Relaxed structures: WP2

The crystal structure of WP2 was changed from C2/m to Cmc21 or pyrite. The composition was held, and the atoms and the lattice relaxed within each structure's symmetry.

WP2 (Pa-3), unstable to distortion according to a learned potential, relaxed in r2SCAN:
{"group": "Pa-3", "cell": {"a": 5.92}, "sites": [["P", "8c", 0.1105, 0.6105, 0.8895], ["W", "4a", 0, 0, 0]]}

WP2 (Pa-3), unstable to distortion according to a learned potential, relaxed in PBEsol:
{"group": "Pa-3", "cell": {"a": 5.874}, "sites": [["P", "8c", 0.1119, 0.6119, 0.8881], ["W", "4a", 0, 0, 0]]}
